Relaxed structures: Ga3P2As

In Ga3P2As, one Ga atom in 18 (site 4 of 6) was replaced by Si, Ge or Cd. All runs used one cell of 36 atoms, in which the atoms and the lattice relaxed.

Ga3P2As (P3m1), relaxed in r2SCAN+D3(BJ):
{"group": "P3m1", "cell": {"a": 3.873, "c": 19.183}, "sites": [["As", "1b", "1/3", "2/3", 0.5409], ["As", "1b", "1/3", "2/3", 0.8772], ["Ga", "1b", "1/3", "2/3", 0.0046], ["Ga", "1b", "1/3", "2/3", 0.3318], ["Ga", "1b", "1/3", "2/3", 0.6683], ["Ga", "1c", "2/3", "1/3", 0.168], ["Ga", "1c", "2/3", "1/3", 0.4952], ["Ga", "1c", "2/3", "1/3", 0.8314], ["P", "1b", "1/3", "2/3", 0.2087], ["P", "1c", "2/3", "1/3", 0.0448], ["P", "1c", "2/3", "1/3", 0.3724], ["P", "1c", "2/3", "1/3", 0.7086]]}

Si substituting for Ga (site 4 of 6) in Ga3P2As (P3m1), 1 in 18, relaxed in r2SCAN:
{"group": "P31m", "cell": {"a": 6.746, "c": 19.208}, "sites": [["As", "1a", 0, 0, 0.5442], ["As", "1a", 0, 0, 0.8785], ["As", "2b", "1/3", "2/3", 0.5406], ["As", "2b", "1/3", "2/3", 0.8751], ["Ga", "1a", 0, 0, 0.0067], ["Ga", "1a", 0, 0, 0.3311], ["Ga", "2b", "1/3", "2/3", 0.0044], ["Ga", "2b", "1/3", "2/3", 0.3323], ["Ga", "2b", "1/3", "2/3", 0.6673], ["Ga", "3c", 0, 0.6657, 0.4955], ["Ga", "3c", 0, 0.6658, 0.1686], ["Ga", "3c", 0, 0.6705, 0.8314], ["P", "1a", 0, 0, 0.2081], ["P", "2b", "1/3", "2/3", 0.2091], ["P", "3c", 0, 0.6657, 0.0448], ["P", "3c", 0, 0.6682, 0.3727], ["P", "3c", 0, 0.6784, 0.7073], ["Si", "1a", 0, 0, 0.6687]]}

Si substituting for Ga (site 4 of 6) in Ga3P2As (P3m1), 1 in 18, relaxed in PBEsol:
{"group": "P31m", "cell": {"a": 6.73, "c": 19.164}, "sites": [["As", "1a", 0, 0, 0.121], ["As", "1a", 0, 0, 0.456], ["As", "2b", "1/3", "2/3", 0.1247], ["As", "2b", "1/3", "2/3", 0.4595], ["Ga", "1a", 0, 0, 0.6692], ["Ga", "1a", 0, 0, 0.9928], ["Ga", "2b", "1/3", "2/3", 0.3326], ["Ga", "2b", "1/3", "2/3", 0.6677], ["Ga", "2b", "1/3", "2/3", 0.9954], ["Ga", "3c", 0, 0.3293, 0.1686], ["Ga", "3c", 0, 0.3342, 0.5048], ["Ga", "3c", 0, 0.3344, 0.8313], ["P", "1a", 0, 0, 0.7922], ["P", "2b", "1/3", "2/3", 0.7909], ["P", "3c", 0, 0.3219, 0.2926], ["P", "3c", 0, 0.3317, 0.6277], ["P", "3c", 0, 0.3345, 0.955], ["Si", "1a", 0, 0, 0.3314]]}

Si substituting for Ga (site 4 of 6) in Ga3P2As (P3m1), 1 in 18, relaxed in r2SCAN+D3(BJ):
{"group": "P31m", "cell": {"a": 6.711, "c": 19.13}, "sites": [["As", "1a", 0, 0, 0.1215], ["As", "1a", 0, 0, 0.4556], ["As", "2b", "1/3", "2/3", 0.1249], ["As", "2b", "1/3", "2/3", 0.4592], ["Ga", "1a", 0, 0, 0.6689], ["Ga", "1a", 0, 0, 0.9935], ["Ga", "2b", "1/3", "2/3", 0.3325], ["Ga", "2b", "1/3", "2/3", 0.6676], ["Ga", "2b", "1/3", "2/3", 0.9959], ["Ga", "3c", 0, 0.3296, 0.1687], ["Ga", "3c", 0, 0.3341, 0.5044], ["Ga", "3c", 0, 0.3343, 0.8316], ["P", "1a", 0, 0, 0.7919], ["P", "2b", "1/3", "2/3", 0.7908], ["P", "3c", 0, 0.3219, 0.2926], ["P", "3c", 0, 0.3318, 0.6272], ["P", "3c", 0, 0.3344, 0.9553], ["Si", "1a", 0, 0, 0.3312]]}

Ge substituting for Ga (site 4 of 6) in Ga3P2As (P3m1), 1 in 18, spin-polarized, relaxed in r2SCAN:
{"group": "P31m", "cell": {"a": 6.756, "c": 19.28}, "sites": [["As", "1a", 0, 0, 0.5394], ["As", "1a", 0, 0, 0.8763], ["As", "2b", "1/3", "2/3", 0.5406], ["As", "2b", "1/3", "2/3", 0.8776], ["Ga", "1a", 0, 0, 0.0041], ["Ga", "1a", 0, 0, 0.3319], ["Ga", "2b", "1/3", "2/3", 0.005], ["Ga", "2b", "1/3", "2/3", 0.3314], ["Ga", "2b", "1/3", "2/3", 0.6678], ["Ga", "3c", 0, 0.6649, 0.8323], ["Ga", "3c", 0, 0.6649, 0.4947], ["Ga", "3c", 0, 0.6669, 0.168], ["Ge", "1a", 0, 0, 0.67], ["P", "1a", 0, 0, 0.2087], ["P", "2b", "1/3", "2/3", 0.2084], ["P", "3c", 0, 0.6583, 0.7096], ["P", "3c", 0, 0.6663, 0.3721], ["P", "3c", 0, 0.667, 0.0447]]}

Ge substituting for Ga (site 4 of 6) in Ga3P2As (P3m1), 1 in 18, spin-polarized, relaxed in PBEsol:
{"group": "P31m", "cell": {"a": 6.74, "c": 19.239}, "sites": [["As", "1a", 0, 0, 0.1234], ["As", "1a", 0, 0, 0.4606], ["As", "2b", "1/3", "2/3", 0.1223], ["As", "2b", "1/3", "2/3", 0.4595], ["Ga", "1a", 0, 0, 0.6682], ["Ga", "1a", 0, 0, 0.9956], ["Ga", "2b", "1/3", "2/3", 0.3322], ["Ga", "2b", "1/3", "2/3", 0.6687], ["Ga", "2b", "1/3", "2/3", 0.9948], ["Ga", "3c", 0, 0.3331, 0.8319], ["Ga", "3c", 0, 0.3349, 0.1677], ["Ga", "3c", 0, 0.3351, 0.5057], ["Ge", "1a", 0, 0, 0.33], ["P", "1a", 0, 0, 0.7913], ["P", "2b", "1/3", "2/3", 0.7916], ["P", "3c", 0, 0.333, 0.9551], ["P", "3c", 0, 0.3337, 0.6282], ["P", "3c", 0, 0.3408, 0.2904]]}

Ge substituting for Ga (site 4 of 6) in Ga3P2As (P3m1), 1 in 18, spin-polarized, relaxed in r2SCAN+D3(BJ):
{"group": "P31m", "cell": {"a": 6.724, "c": 19.187}, "sites": [["As", "1a", 0, 0, 0.1237], ["As", "1a", 0, 0, 0.4603], ["As", "2b", "1/3", "2/3", 0.1225], ["As", "2b", "1/3", "2/3", 0.4593], ["Ga", "1a", 0, 0, 0.6682], ["Ga", "1a", 0, 0, 0.9959], ["Ga", "2b", "1/3", "2/3", 0.3322], ["Ga", "2b", "1/3", "2/3", 0.6686], ["Ga", "2b", "1/3", "2/3", 0.9951], ["Ga", "3c", 0, 0.3331, 0.832], ["Ga", "3c", 0, 0.335, 0.5053], ["Ga", "3c", 0, 0.3351, 0.1678], ["Ge", "1a", 0, 0, 0.3298], ["P", "1a", 0, 0, 0.7913], ["P", "2b", "1/3", "2/3", 0.7916], ["P", "3c", 0, 0.333, 0.9553], ["P", "3c", 0, 0.3336, 0.6279], ["P", "3c", 0, 0.3415, 0.2905]]}

Cd substituting for Ga (site 4 of 6) in Ga3P2As (P3m1), 1 in 18, relaxed in r2SCAN:
{"group": "P31m", "cell": {"a": 6.752, "c": 19.411}, "sites": [["As", "1a", 0, 0, 0.124], ["As", "1a", 0, 0, 0.4638], ["As", "2b", "1/3", "2/3", 0.1195], ["As", "2b", "1/3", "2/3", 0.4586], ["Cd", "1a", 0, 0, 0.3304], ["Ga", "1a", 0, 0, 0.6682], ["Ga", "1a", 0, 0, 0.9968], ["Ga", "2b", "1/3", "2/3", 0.3306], ["Ga", "2b", "1/3", "2/3", 0.6702], ["Ga", "2b", "1/3", "2/3", 0.9935], ["Ga", "3c", 0, 0.332, 0.8322], ["Ga", "3c", 0, 0.3336, 0.5073], ["Ga", "3c", 0, 0.3392, 0.1685], ["P", "1a", 0, 0, 0.7909], ["P", "2b", "1/3", "2/3", 0.7924], ["P", "3c", 0, 0.3317, 0.9545], ["P", "3c", 0, 0.3357, 0.6293], ["P", "3c", 0, 0.3529, 0.2884]]}

Cd substituting for Ga (site 4 of 6) in Ga3P2As (P3m1), 1 in 18, relaxed in PBEsol:
{"group": "P31m", "cell": {"a": 6.732, "c": 19.364}, "sites": [["As", "1a", 0, 0, 0.124], ["As", "1a", 0, 0, 0.4631], ["As", "2b", "1/3", "2/3", 0.1194], ["As", "2b", "1/3", "2/3", 0.4585], ["Cd", "1a", 0, 0, 0.3301], ["Ga", "1a", 0, 0, 0.6682], ["Ga", "1a", 0, 0, 0.9967], ["Ga", "2b", "1/3", "2/3", 0.3304], ["Ga", "2b", "1/3", "2/3", 0.6703], ["Ga", "2b", "1/3", "2/3", 0.9932], ["Ga", "3c", 0, 0.3319, 0.8321], ["Ga", "3c", 0, 0.3335, 0.5075], ["Ga", "3c", 0, 0.3392, 0.1687], ["P", "1a", 0, 0, 0.7908], ["P", "2b", "1/3", "2/3", 0.7925], ["P", "3c", 0, 0.3315, 0.9544], ["P", "3c", 0, 0.3357, 0.6294], ["P", "3c", 0, 0.3511, 0.2888]]}

Cd substituting for Ga (site 4 of 6) in Ga3P2As (P3m1), 1 in 18, relaxed in r2SCAN+D3(BJ):
{"group": "P31m", "cell": {"a": 6.72, "c": 19.32}, "sites": [["As", "1a", 0, 0, 0.1241], ["As", "1a", 0, 0, 0.4637], ["As", "2b", "1/3", "2/3", 0.1194], ["As", "2b", "1/3", "2/3", 0.4586], ["Cd", "1a", 0, 0, 0.3304], ["Ga", "1a", 0, 0, 0.6681], ["Ga", "1a", 0, 0, 0.9969], ["Ga", "2b", "1/3", "2/3", 0.3309], ["Ga", "2b", "1/3", "2/3", 0.6702], ["Ga", "2b", "1/3", "2/3", 0.9934], ["Ga", "3c", 0, 0.332, 0.8321], ["Ga", "3c", 0, 0.3337, 0.5072], ["Ga", "3c", 0, 0.3393, 0.1685], ["P", "1a", 0, 0, 0.7908], ["P", "2b", "1/3", "2/3", 0.7924], ["P", "3c", 0, 0.3316, 0.9545], ["P", "3c", 0, 0.3357, 0.6292], ["P", "3c", 0, 0.3529, 0.2885]]}
